Relaxed structures from a DFT study of S on O's site in Sc2O3 (Ia-3)

They can include metastable forms and reference structures, such as a clean host or a free molecule. Learned potentials proposed many of the starting structures, and made any amorphous part.

A periodic cell (O47SSc32, charge +6), relaxed in DD-RSH-CAM:
80
Lattice="0 0 -9.8336 0 9.8336 0 9.8336 0 0" pbc="T T T"
Sc 2.499 2.862 -9.828
Sc 0.016 4.945 -9.763
Sc 4.926 4.949 -9.814
Sc 2.529 7.672 -9.794
Sc 7.286 2.227 -9.697
Sc 0.174 9.797 -9.626
O 3.541 1.333 -8.975
O 8.48 8.539 -8.987
O 1.383 6.231 -8.853
O 6.3 3.66 -8.848
O 8.852 1.335 -8.454
O 0.977 3.538 -8.522
O 5.868 6.315 -8.523
O 3.99 8.487 -8.548
O 6.189 0.972 -8.446
O 3.629 4.004 -8.435
O 8.519 5.816 -8.43
O 1.265 8.927 -8.185
Sc 9.755 7.258 -7.808
Sc 4.938 2.531 -7.717
Sc 2.959 0.097 -7.485
Sc 7.625 9.677 -7.549
Sc 2.178 4.981 -7.38
Sc 7.035 4.907 -7.328
Sc 4.905 7.345 -7.067
Sc 0.113 2.557 -7.05
O 1.362 1.031 -6.258
O 4.032 1.413 -6.265
O 8.538 3.823 -6.255
O 3.664 5.872 -6.262
O 8.844 8.483 -6.301
O 6.128 8.889 -6.328
O 5.88 3.54 -6.167
O 0.957 6.582 -6.144
O 1.415 3.74 -5.875
O 6.342 6.223 -5.863
O 3.26 8.608 -5.871
Sc 0.889 8.993 -5.753
Sc 2.655 2.265 -5.096
Sc 7.327 7.717 -4.996
O 8.671 1.12 -4.913
Sc 4.983 4.938 -4.893
Sc -0.001 4.992 -4.923
Sc 4.813 9.82 -4.945
Sc 7.308 2.866 -4.789
Sc 2.591 6.907 -4.816
O 6.084 1.308 -4.011
O 3.584 3.672 -3.977
O 8.486 6.338 -3.936
O 1.425 8.477 -3.889
O 5.831 8.46 -3.664
S 9.203 0.552 -3.65
O 3.355 1.036 -3.591
O 9 3.671 -3.592
O 4.053 6.279 -3.572
O 6.254 3.974 -3.492
O 1.335 5.819 -3.51
O 8.581 8.999 -3.502
Sc 4.858 2.51 -2.794
Sc 0.11 7.252 -2.716
Sc 6.71 0.008 -2.493
O 8.503 1.208 -2.467
Sc 2.878 4.937 -2.42
Sc 7.729 4.993 -2.449
Sc 2.163 9.741 -2.368
Sc 4.941 7.348 -2.083
Sc 0.059 2.809 -2.014
O 6.227 5.868 -1.366
O 3.652 8.905 -1.388
O 5.939 1.419 -1.271
O 3.988 3.555 -1.273
O 1.356 4.102 -1.298
O 8.914 6.268 -1.259
O 0.973 8.453 -1.164
O 1.222 1.333 -1.084
O 6.302 8.561 -0.955
O 8.496 3.571 -0.883
O 3.565 6.238 -0.911
Sc 4.932 0.02 -0.003
Sc 7.352 7.002 -0.026

A periodic cell (O47SSc32, charge +5, net moment 1 μB), relaxed in DD-RSH-CAM:
80
Lattice="0 0 -9.8336 0 9.8336 0 9.8336 0 0" pbc="T T T"
Sc 0.001 0.013 -9.807
Sc 4.941 0.008 -9.827
Sc 7.358 2.116 -9.769
Sc 0.012 4.913 -9.816
Sc 4.927 4.93 -9.821
Sc 2.505 7.679 -9.777
O 3.557 1.336 -8.97
O 6.311 3.634 -8.878
O 1.376 6.208 -8.876
O 8.451 8.526 -8.935
O 6.217 0.938 -8.451
O 0.972 3.527 -8.538
O 8.517 5.807 -8.463
O 5.856 6.31 -8.522
O 3.99 8.483 -8.535
O 8.879 1.346 -8.391
O 3.624 3.995 -8.448
O 1.266 8.911 -8.18
Sc 4.962 2.517 -7.765
Sc 9.754 7.265 -7.839
Sc 2.959 0.102 -7.504
Sc 7.675 9.72 -7.48
Sc 7.026 4.905 -7.377
Sc 2.171 4.969 -7.398
Sc 0.091 2.552 -7.058
Sc 4.907 7.356 -7.059
O 4.073 1.402 -6.265
O 8.547 3.906 -6.26
O 3.659 5.875 -6.267
O 8.878 8.44 -6.273
O 6.147 8.888 -6.297
O 1.381 1.032 -6.245
O 5.858 3.563 -6.191
O 0.976 6.55 -6.154
O 1.418 3.729 -5.872
O 6.332 6.224 -5.865
O 3.282 8.599 -5.855
Sc 0.968 8.932 -5.829
O 8.466 1.186 -5.473
Sc 2.691 2.254 -5.11
Sc 7.314 7.704 -4.981
Sc 4.89 0.001 -4.897
Sc 0.005 4.965 -4.915
Sc 4.965 4.951 -4.896
Sc 7.269 2.937 -4.838
Sc 2.6 6.898 -4.817
S 9.2 0.608 -4.302
O 6.208 1.343 -3.958
O 3.581 3.671 -3.981
O 8.51 6.352 -3.921
O 1.393 8.509 -3.895
O 8.479 9.276 -3.707
O 3.422 1.017 -3.605
O 8.952 3.551 -3.6
O 4.048 6.287 -3.569
O 5.9 8.487 -3.61
O 6.237 4.021 -3.501
O 1.334 5.826 -3.505
Sc 4.87 2.506 -2.79
Sc 0.142 7.249 -2.712
Sc 2.843 4.91 -2.404
Sc 7.734 4.985 -2.422
Sc 2.218 9.72 -2.356
Sc 6.878 0.09 -2.345
Sc 4.964 7.361 -2.08
Sc 9.719 2.582 -1.972
O 1.279 3.99 -1.364
O 6.234 5.872 -1.364
O 3.663 8.874 -1.368
O 8.508 0.941 -1.323
O 5.821 1.419 -1.271
O 3.969 3.559 -1.287
O 8.919 6.296 -1.266
O 0.983 8.433 -1.187
O 1.349 1.303 -1.13
O 8.435 3.638 -0.9
O 3.546 6.226 -0.911
O 6.304 8.559 -0.925
Sc 2.477 2.834 -0.037
Sc 7.351 7.009 -0.008

A periodic cell (O47SSc32, charge +4), relaxed in DD-RSH-CAM:
80
Lattice="0 0 -9.8336 0 9.8336 0 9.8336 0 0" pbc="T T T"
Sc 4.957 0.009 -9.829
Sc 9.828 0.013 -9.798
Sc 7.362 2.113 -9.772
Sc 0.009 4.903 -9.83
Sc 4.924 4.931 -9.821
Sc 2.497 7.684 -9.777
O 3.561 1.331 -8.972
O 6.311 3.64 -8.879
O 1.378 6.204 -8.881
O 8.445 8.536 -8.918
O 0.966 3.529 -8.534
O 8.522 5.811 -8.468
O 5.857 6.313 -8.521
O 3.995 8.475 -8.539
O 6.223 0.941 -8.443
O 8.885 1.359 -8.396
O 3.621 3.992 -8.447
O 1.267 8.912 -8.208
Sc 4.966 2.516 -7.765
Sc 9.764 7.276 -7.828
Sc 2.953 0.091 -7.5
Sc 7.031 4.911 -7.37
Sc 2.162 4.966 -7.395
Sc 7.695 9.754 -7.43
Sc 0.078 2.542 -7.04
Sc 4.913 7.361 -7.049
O 1.419 1.057 -6.3
O 4.082 1.405 -6.266
O 8.549 3.923 -6.265
O 3.663 5.871 -6.272
O 8.868 8.414 -6.28
O 6.148 8.897 -6.291
O 5.87 3.559 -6.191
O 0.973 6.526 -6.155
O 1.415 3.727 -5.863
O 6.335 6.231 -5.859
O 3.305 8.602 -5.854
Sc 0.909 9.012 -5.752
O 8.445 1.199 -5.516
Sc 2.693 2.258 -5.117
Sc 7.331 7.732 -4.962
Sc 4.979 4.948 -4.893
Sc -0.001 4.976 -4.911
Sc 4.883 9.831 -4.897
Sc 7.304 2.897 -4.841
Sc 2.591 6.903 -4.825
S 9.268 0.573 -4.317
O 6.185 1.336 -3.953
O 3.582 3.673 -3.984
O 8.496 6.347 -3.925
O 1.449 8.479 -3.872
O 8.475 9.211 -3.662
O 3.405 1.021 -3.607
O 8.939 3.598 -3.601
O 4.043 6.282 -3.571
O 5.876 8.483 -3.61
O 6.237 4.005 -3.497
O 1.321 5.835 -3.501
Sc 4.876 2.505 -2.789
Sc 0.109 7.288 -2.731
Sc 6.909 0.083 -2.379
Sc 2.828 4.911 -2.409
Sc 7.736 4.98 -2.432
Sc 2.213 9.72 -2.353
Sc 4.959 7.363 -2.081
Sc 9.696 2.537 -2.02
O 1.27 3.971 -1.378
O 6.229 5.873 -1.361
O 3.662 8.878 -1.363
O 8.501 0.937 -1.292
O 5.829 1.42 -1.272
O 3.961 3.56 -1.286
O 8.917 6.301 -1.271
O 0.975 8.434 -1.189
O 1.345 1.3 -1.126
O 8.435 3.626 -0.918
O 3.54 6.226 -0.912
O 6.309 8.557 -0.936
Sc 2.464 2.827 -0.038
Sc 7.356 7.017 -0.004

A periodic cell (O47SSc32, charge +3, net moment 1 μB), relaxed in DD-RSH-CAM:
80
Lattice="0 0 -9.8336 0 9.8336 0 9.8336 0 0" pbc="T T T"
Sc 7.326 2.08 -9.816
Sc 2.51 2.82 -9.821
Sc 4.911 4.923 -9.82
Sc 0.015 4.981 -9.793
Sc 7.358 7.045 -9.802
Sc 2.475 7.705 -9.812
Sc 9.825 9.779 -9.805
O 3.534 1.283 -8.906
O 6.308 3.616 -8.897
O 1.386 6.23 -8.885
O 8.459 8.53 -8.897
O 8.901 1.385 -8.56
O 0.935 3.527 -8.563
O 6.21 0.927 -8.472
O 3.632 3.967 -8.456
O 5.865 6.289 -8.533
O 3.975 8.447 -8.536
O 8.546 5.85 -8.427
O 1.288 8.919 -8.392
Sc 4.941 2.453 -7.784
Sc 9.829 7.357 -7.749
Sc 2.156 4.949 -7.408
Sc 7.033 4.908 -7.384
Sc 2.862 9.787 -7.397
Sc 7.669 9.793 -7.408
Sc 9.811 2.475 -7.061
Sc 4.921 7.356 -7.03
O 4.059 1.341 -6.283
O 3.647 5.856 -6.276
O 6.188 8.858 -6.284
O 5.835 3.512 -6.224
O 8.545 3.928 -6.247
O 0.969 6.348 -6.214
O 8.798 8.32 -6.25
O 1.29 0.982 -6.132
O 8.405 1.203 -5.922
O 1.451 3.688 -5.939
O 6.319 6.183 -5.871
O 3.524 8.532 -5.865
Sc 2.773 2.308 -5.112
Sc 7.266 2.702 -5.03
Sc 0.07 5.017 -5.018
Sc 9.718 9.562 -5.049
Sc 4.978 4.962 -4.901
Sc 2.505 7.032 -4.904
Sc 7.312 7.656 -4.899
Sc 4.905 9.779 -4.91
O 6.252 1.253 -3.979
S 0.545 1.934 -4.024
O 3.653 3.677 -3.974
O 8.467 6.09 -3.944
O 1.368 8.607 -3.949
O 9.288 3.076 -3.769
O 3.497 1.011 -3.593
O 6.375 3.908 -3.551
O 1.307 5.866 -3.55
O 3.993 6.31 -3.607
O 5.847 8.429 -3.61
O 8.525 8.81 -3.557
Sc 4.944 2.454 -2.79
Sc 0.01 7.347 -2.772
Sc 7.027 9.808 -2.456
Sc 2.825 4.929 -2.445
Sc 7.643 5.011 -2.369
Sc 2.195 9.745 -2.388
Sc 4.917 7.372 -2.093
Sc 9.806 2.494 -1.692
O 6.193 5.872 -1.375
O 3.64 8.88 -1.383
O 8.533 0.926 -1.344
O 5.854 1.362 -1.303
O 3.989 3.542 -1.3
O 1.298 4.007 -1.332
O 8.869 6.332 -1.262
O 0.975 8.419 -1.264
O 1.407 1.269 -0.987
O 8.404 3.669 -0.949
O 3.532 6.211 -0.931
O 6.301 8.537 -0.939
Sc 4.93 9.824 -0.004

A periodic cell (O47SSc32, charge +2), relaxed in DD-RSH-CAM:
80
Lattice="0 0 -9.8336 0 9.8336 0 9.8336 0 0" pbc="T T T"
Sc 7.316 2.075 -9.81
Sc 2.515 2.821 -9.809
Sc 4.92 4.915 -9.828
Sc 0.017 4.984 -9.787
Sc 7.364 7.036 -9.811
Sc 2.475 7.698 -9.819
Sc 9.823 9.765 -9.797
O 3.553 1.287 -8.905
O 6.299 3.611 -8.886
O 1.394 6.217 -8.882
O 8.45 8.52 -8.889
O 8.897 1.378 -8.564
O 0.938 3.525 -8.566
O 3.983 8.429 -8.555
O 6.208 0.921 -8.47
O 3.639 3.969 -8.454
O 5.871 6.281 -8.54
O 8.549 5.856 -8.425
O 1.296 8.865 -8.439
Sc 4.941 2.448 -7.764
Sc 0.003 7.357 -7.74
Sc 2.153 4.941 -7.404
Sc 7.042 4.902 -7.376
Sc 2.826 9.81 -7.399
Sc 7.681 9.799 -7.405
Sc 0.019 2.434 -7.055
Sc 4.923 7.361 -7.037
O 1.338 0.933 -6.322
O 4.059 1.349 -6.264
O 8.557 3.934 -6.25
O 3.646 5.86 -6.285
O 6.198 8.862 -6.289
O 5.861 3.513 -6.219
O 0.966 6.333 -6.208
O 8.838 8.362 -6.246
O 1.452 3.679 -5.951
O 8.413 1.22 -5.935
O 6.323 6.188 -5.872
O 3.531 8.528 -5.872
Sc 2.668 2.245 -5.121
Sc 9.781 9.665 -5.084
Sc 7.305 2.719 -5.007
Sc 0.067 4.983 -5
Sc 4.968 4.943 -4.91
Sc 2.5 7.037 -4.909
Sc 7.343 7.678 -4.908
Sc 4.901 9.787 -4.919
O 6.254 1.258 -3.985
O 3.626 3.653 -4.002
O 8.469 6.103 -3.954
O 1.38 8.631 -3.959
S 0.488 1.995 -3.852
O 9.172 3.18 -3.68
O 3.48 0.993 -3.589
O 3.992 6.3 -3.616
O 5.854 8.43 -3.618
O 8.537 8.836 -3.574
O 6.347 3.919 -3.548
O 1.309 5.875 -3.549
Sc 4.924 2.448 -2.815
Sc 0.004 7.369 -2.799
Sc 2.818 4.913 -2.457
Sc 7.035 9.813 -2.465
Sc 7.672 4.981 -2.378
Sc 2.172 9.765 -2.372
Sc 4.922 7.365 -2.105
Sc 9.808 2.489 -1.634
O 6.207 5.861 -1.386
O 3.634 8.877 -1.394
O 8.514 0.914 -1.316
O 5.843 1.359 -1.312
O 3.988 3.536 -1.311
O 1.307 4.019 -1.31
O 8.876 6.332 -1.275
O 0.967 8.418 -1.283
O 1.411 1.256 -0.911
O 8.386 3.683 -0.9
O 3.542 6.201 -0.943
O 6.302 8.529 -0.948
Sc 4.925 9.816 -0.005

A periodic cell (O47SSc32), relaxed in DD-RSH-CAM:
80
Lattice="0 0 -9.8336 0 9.8336 0 9.8336 0 0" pbc="T T T"
Sc 7.331 2.096 -9.801
Sc 2.456 2.815 -9.817
Sc 9.823 4.971 -9.788
Sc 7.361 7.029 -9.829
Sc 9.833 9.827 -9.828
O 3.551 1.29 -8.915
O 6.279 3.619 -8.872
O 1.383 6.22 -8.891
O 8.452 8.534 -8.913
O 3.987 8.427 -8.564
O 6.204 0.926 -8.469
O 8.884 1.383 -8.55
O 0.923 3.543 -8.542
O 5.859 6.283 -8.535
O 1.299 8.863 -8.465
O 3.621 3.966 -8.446
O 8.533 5.866 -8.427
Sc 4.941 2.457 -7.75
Sc 9.832 7.354 -7.746
Sc 2.111 4.93 -7.384
Sc 7.032 4.901 -7.358
Sc 2.838 9.805 -7.418
Sc 7.697 9.818 -7.406
Sc 0.012 2.435 -7.029
Sc 4.919 7.357 -7.031
O 1.336 0.918 -6.41
O 4.06 1.332 -6.274
O 8.557 3.948 -6.264
O 3.633 5.849 -6.304
O 8.838 8.374 -6.272
O 6.204 8.865 -6.316
O 5.872 3.518 -6.2
O 0.944 6.307 -6.206
O 8.429 1.238 -5.925
O 1.438 3.647 -5.924
O 6.305 6.192 -5.863
O 3.538 8.521 -5.874
Sc 2.645 2.192 -5.099
Sc 9.822 9.671 -5.092
Sc 7.406 2.788 -4.886
Sc 0.015 4.888 -4.886
Sc 4.944 4.92 -4.911
Sc 2.474 7.003 -4.922
Sc 7.362 7.7 -4.924
Sc 4.938 9.806 -4.924
O 6.318 1.282 -3.97
O 3.576 3.633 -4.004
O 8.459 6.221 -3.981
O 1.395 8.521 -3.994
S 0.787 1.621 -3.736
O 3.652 0.935 -3.579
O 3.979 6.292 -3.618
O 5.87 8.434 -3.627
O 8.545 8.87 -3.58
O 8.816 3.624 -3.523
O 6.198 3.973 -3.527
O 1.302 5.847 -3.531
Sc 4.923 2.448 -2.814
Sc 0.001 7.376 -2.82
Sc 7.054 0.003 -2.472
Sc 2.804 4.897 -2.46
Sc 7.699 4.958 -2.457
Sc 2.149 9.796 -2.445
Sc 4.922 7.365 -2.112
Sc 9.721 2.598 -1.829
O 6.186 5.873 -1.373
O 3.639 8.877 -1.389
O 8.5 0.964 -1.325
O 5.845 1.378 -1.299
O 3.962 3.527 -1.3
O 1.281 4.04 -1.307
O 8.877 6.334 -1.287
O 0.957 8.453 -1.306
O 6.308 8.541 -0.954
O 1.362 1.309 -0.895
O 3.526 6.201 -0.949
O 8.365 3.703 -0.833
Sc 4.911 4.919 0
Sc 2.462 7.715 -0.011
Sc 4.921 9.827 -0.023

A periodic cell (O47SSc32, charge +1, net moment 1 μB), relaxed in DD-RSH-CAM:
80
Lattice="0 0 -9.8336 0 9.8336 0 9.8336 0 0" pbc="T T T"
Sc 7.322 2.083 -9.801
Sc 2.485 2.819 -9.81
Sc 0.006 4.981 -9.782
Sc 7.366 7.028 -9.826
Sc 9.827 9.795 -9.808
O 3.551 1.288 -8.91
O 6.286 3.612 -8.876
O 1.393 6.221 -8.885
O 8.453 8.522 -8.902
O 8.886 1.376 -8.555
O 0.932 3.534 -8.551
O 3.979 8.426 -8.567
O 6.202 0.92 -8.471
O 3.633 3.967 -8.454
O 5.869 6.275 -8.541
O 1.299 8.861 -8.456
O 8.541 5.865 -8.423
Sc 4.941 2.455 -7.753
Sc 0.006 7.352 -7.738
Sc 2.137 4.936 -7.394
Sc 7.043 4.893 -7.364
Sc 2.827 9.807 -7.41
Sc 7.688 9.804 -7.407
Sc 0.019 2.429 -7.043
Sc 4.92 7.357 -7.04
O 1.334 0.923 -6.37
O 4.062 1.337 -6.271
O 8.565 3.933 -6.258
O 3.641 5.858 -6.293
O 8.836 8.364 -6.259
O 6.2 8.859 -6.3
O 5.878 3.509 -6.204
O 0.954 6.309 -6.201
O 8.415 1.221 -5.933
O 1.458 3.659 -5.946
O 6.314 6.189 -5.874
O 3.537 8.524 -5.878
Sc 2.659 2.212 -5.114
Sc 9.801 9.665 -5.093
Sc 7.373 2.749 -4.935
Sc 0.049 4.915 -4.932
Sc 4.96 4.925 -4.911
Sc 2.484 7.025 -4.918
Sc 7.353 7.683 -4.912
Sc 4.917 9.793 -4.918
O 6.287 1.267 -3.974
O 3.598 3.64 -4.003
O 8.463 6.159 -3.969
O 1.388 8.586 -3.977
S 0.631 1.818 -3.798
O 3.562 0.966 -3.587
O 8.925 3.481 -3.55
O 3.985 6.294 -3.621
O 5.862 8.432 -3.624
O 8.54 8.854 -3.578
O 6.264 3.95 -3.533
O 1.309 5.867 -3.538
Sc 4.924 2.448 -2.817
Sc 0.002 7.372 -2.814
Sc 2.81 4.909 -2.458
Sc 7.044 9.822 -2.467
Sc 7.703 4.949 -2.421
Sc 2.145 9.802 -2.418
Sc 4.921 7.364 -2.115
Sc 9.758 2.549 -1.702
O 6.206 5.861 -1.387
O 3.619 8.889 -1.407
O 8.501 0.933 -1.311
O 5.843 1.366 -1.307
O 3.972 3.531 -1.309
O 1.3 4.036 -1.298
O 8.881 6.328 -1.286
O 0.958 8.446 -1.305
O 6.296 8.528 -0.952
O 1.38 1.288 -0.914
O 3.542 6.205 -0.947
O 8.37 3.698 -0.84
Sc 4.92 4.912 -0.003
Sc 2.463 7.709 -0.007
Sc 4.916 9.821 -0.019
